Computed properties of BeZn3SeTeS2 (Pmm2)

BeZn3SeTeS2 was derived from MgZn3SeTe3 (Pmm2; itself made from ZnTe by substitution) by replacing Mg by Be, then replacing 66.7% of the Te by S in an ordered pattern.

Structure relaxed by r2SCAN in our DFT code. Relaxed separately: the hybrid HSE06 (our DFT code), PBEsol (our DFT code) and vdW-DF3-opt2 (Quantum ESPRESSO).

Computing times, on virtual CPUs of a shared AMD EPYC server
Method | k-points | One run
r2SCAN (our DFT code) | 7×3×5 | 37 s on 1 CPU
PBEsol (our DFT code) | 7×3×5 | 26 s on 1 CPU
vdW-DF3-opt2 (Quantum ESPRESSO) | 7×3×5 | not given
r2SCAN+D3(BJ) (our DFT code) | 7×3×5 | 22 s on 1 CPU
HSE06 (our DFT code) | 4×2×3 | 56 s on 1 CPU
One run is the wall time to compute the 8-atom cell from scratch, at fixed geometry with those k-points, plus any analysis of its bands, orbitals and charges, which differs between methods. Semilocal runs correct the energies, forces and stresses of HSE06 (our DFT code) for a coarse k-mesh, and a single run's time leaves them out.

Spin-orbit coupling is left out of the properties listed below, though the crystal holds Te. The formation energy's elemental references include the S8 molecule. vdW-DF3-opt2 is a nonlocal van der Waals functional of the third generation, whose exchange and kernel were fitted together to molecular dimers. vdW-DF3-opt2 typically makes a semiconductor's gap 1.2 eV too narrow. The HSE06 k-mesh is coarse, which can put its gap about 0.05 eV off.

The crystal is orthorhombic, Pmm2 (No. 25), with a = 3.909 Å, b = 7.816 Å, c = 5.482 Å. Its sites are Be 1d (1/2, 1/2, 0.988); Zn 2g (0, 0.277, 0.522), 1c (1/2, 0, 0.961); Se 1b (0, 1/2, 0.213); Te 1a (0, 0, 0.265); S 2h (1/2, 0.275, 0.764). Be has 2 S at 2.15 and 2 Se at 2.31 Å.

Property | r2SCAN | HSE06 | PBEsol | vdW-DF3-opt2
Band gap (eV) | 1.60 | 2.04 | 1.07 | 1.01
Formation energy (eV/atom) | −0.817 | −0.817 | −0.664 | −0.711
Volume per atom (Å³) | 20.93 | 21.16 | 20.49 | 20.90
Mean static permittivity | 9.4 | n/a | n/a | n/a
Bulk modulus (GPa) | n/a | 66 | 68 | n/a
Harmonic-mean electron mass (m_e) | 0.246 | 0.241 | 0.209 | 0.191
Long-wavelength refractive index | 2.49 | n/a | n/a | n/a

In r2SCAN the gap is nearly direct; the valence edge is mainly Te p; the conduction edge is mainly Zn s and Zn p.

At 0 K, r2SCAN finds no imaginary vibration at the zone centre. Its r2SCAN energy of mixing from BeZn3SeTe3 and BeZn3SeS3 in the Pmm2 structure is +38 meV/atom.